Relaxed structures: K2TaNbO6

In K2TaNbO6, every K atom was replaced by Rb or Cs. Each began in the structure of K2TaNbO6, and the atoms and the lattice relaxed within its symmetry.

K2TaNbO6 (Cm), relaxed in PBEsol (VASP):
{"group": "Cm", "cell": {"a": 5.661, "b": 5.655, "c": 7.967, "beta": 90.02}, "sites": [["K", "2a", 0.4831, 0.5, 0.5094], ["K", "2a", 0.4834, 0.5, 0.01], ["Nb", "2a", 0.4976, 0, 0.2581], ["O", "2a", 0.4729, 0, 0.5115], ["O", "2a", 0.473, 0, 0.0121], ["O", "4b", 0.2214, 0.2505, 0.2617], ["O", "4b", 0.2255, 0.2505, 0.7619], ["Ta", "2a", 0.4831, 0, 0.7583]]}

Rb2TaNbO6 (Cm), held on the lattice of K2TaNbO6, relaxed in PBEsol (VASP):
{"group": "Cm", "cell": {"a": 5.661, "b": 5.655, "c": 7.965, "beta": 90.02}, "sites": [["Nb", "2a", 0.497, 0, 0.2596], ["O", "2a", 0.4741, 0, 0.5109], ["O", "2a", 0.4741, 0, 0.0114], ["O", "4b", 0.2217, 0.2511, 0.261], ["O", "4b", 0.2264, 0.2507, 0.7611], ["Rb", "2a", 0.4813, 0.5, 0.5099], ["Rb", "2a", 0.4815, 0.5, 0.0109], ["Ta", "2a", 0.4828, 0, 0.7597]]}
